Relaxed structures: BN

In BN, one B atom in 24 was replaced by Zn, Sn or Pb. All runs used one cell of 48 atoms, in which the atoms and the lattice relaxed.

Zn substituting for B in BN (P63/mmc), 1 in 24, spin-polarized, relaxed in r2SCAN+rVV10:
{"group": "R3", "cell": {"a": 8.708, "c": 20.088}, "sites": [["B", "3a", 0, 0, 0.4269], ["B", "3a", 0, 0, 0.7604], ["B", "9b", 0, 0.1697, 0.9156], ["B", "9b", 0.0001, 0.6664, 0.9158], ["B", "9b", 0.0001, 0.5025, 0.0913], ["B", "9b", 0.0005, 0.1665, 0.2492], ["B", "9b", 0.0046, 0.5002, 0.4184], ["B", "9b", 0.1666, 0.0005, 0.5833], ["B", "9b", 0.1668, 0.338, 0.0849], ["N", "3a", 0, 0, 0.2495], ["N", "3a", 0, 0, 0.5843], ["N", "3a", 0, 0, 0.9202], ["N", "9b", 0, 0.6677, 0.087], ["N", "9b", 0.0001, 0.5001, 0.9166], ["N", "9b", 0.0004, 0.5002, 0.249], ["N", "9b", 0.0031, 0.1661, 0.4263], ["N", "9b", 0.1452, 0.4785, 0.7385], ["N", "9b", 0.1661, 0.003, 0.76], ["N", "9b", 0.1669, 0.3338, 0.9151], ["Zn", "3a", 0, 0, 0.0271]]}

Zn substituting for B in BN (P63/mmc), 1 in 24, spin-polarized, relaxed in rVV10:
{"group": "R3", "cell": {"a": 8.763, "c": 20.587}, "sites": [["B", "3a", 0, 0, 0.4278], ["B", "3a", 0, 0, 0.7626], ["B", "9b", 0, 0.1695, 0.9153], ["B", "9b", 0, 0.5028, 0.0925], ["B", "9b", 0.0001, 0.6664, 0.9151], ["B", "9b", 0.0005, 0.1665, 0.2486], ["B", "9b", 0.0049, 0.4999, 0.4189], ["B", "9b", 0.1666, 0.3383, 0.0851], ["B", "9b", 0.1666, 0.0005, 0.582], ["N", "3a", 0, 0, 0.249], ["N", "3a", 0, 0, 0.5827], ["N", "3a", 0, 0, 0.92], ["N", "9b", 0, 0.5001, 0.9157], ["N", "9b", 0.0004, 0.5002, 0.2483], ["N", "9b", 0.0013, 0.6667, 0.7542], ["N", "9b", 0.0032, 0.1662, 0.4272], ["N", "9b", 0.1438, 0.477, 0.7378], ["N", "9b", 0.1662, 0.0031, 0.762], ["N", "9b", 0.1668, 0.3337, 0.9147], ["Zn", "3a", 0, 0, 0.0272]]}

Pb substituting for B in BN (P63/mmc), 1 in 24, spin-polarized, relaxed in r2SCAN+rVV10:
{"group": "R3", "cell": {"a": 8.687, "c": 25.369}, "sites": [["B", "3a", 0, 0, 0.6095], ["B", "3a", 0, 0, 0.9424], ["B", "9b", 0, 0.1667, 0.0653], ["B", "9b", 0, 0.5017, 0.2735], ["B", "9b", 0, 0.6668, 0.4007], ["B", "9b", 0.0001, 0.1665, 0.401], ["B", "9b", 0.0032, 0.4998, 0.6013], ["B", "9b", 0.1664, 0.3365, 0.2682], ["B", "9b", 0.1667, 0.5, 0.4015], ["N", "3a", 0, 0, 0.0632], ["N", "3a", 0, 0, 0.4016], ["N", "3a", 0, 0, 0.7357], ["N", "9b", 0, 0.6673, 0.2692], ["N", "9b", 0, 0.5, 0.0681], ["N", "9b", 0.0001, 0.184, 0.2569], ["N", "9b", 0.0001, 0.5, 0.7337], ["N", "9b", 0.0019, 0.1663, 0.6087], ["N", "9b", 0.1663, 0.002, 0.9416], ["N", "9b", 0.1667, 0.3335, 0.7341], ["Pb", "3a", 0, 0, 0.1958]]}

Pb substituting for B in BN (P63/mmc), 1 in 24, spin-polarized, relaxed in rVV10:
{"group": "R3", "cell": {"a": 8.746, "c": 25.289}, "sites": [["B", "3a", 0, 0, 0.6082], ["B", "3a", 0, 0, 0.9409], ["B", "9b", 0, 0.1667, 0.0661], ["B", "9b", 0, 0.5019, 0.2721], ["B", "9b", 0, 0.6668, 0.4021], ["B", "9b", 0.0001, 0.1665, 0.4026], ["B", "9b", 0.0034, 0.4998, 0.6], ["B", "9b", 0.1664, 0.3367, 0.2669], ["B", "9b", 0.1667, 0.4999, 0.4032], ["N", "3a", 0, 0, 0.0636], ["N", "3a", 0, 0, 0.4033], ["N", "3a", 0, 0, 0.7375], ["N", "9b", 0, 0.6673, 0.2678], ["N", "9b", 0, 0.5001, 0.0697], ["N", "9b", 0.0001, 0.1847, 0.2558], ["N", "9b", 0.0001, 0.5, 0.735], ["N", "9b", 0.0021, 0.1663, 0.6074], ["N", "9b", 0.1663, 0.0022, 0.9402], ["N", "9b", 0.1667, 0.3335, 0.7354], ["Pb", "3a", 0, 0, 0.1932]]}
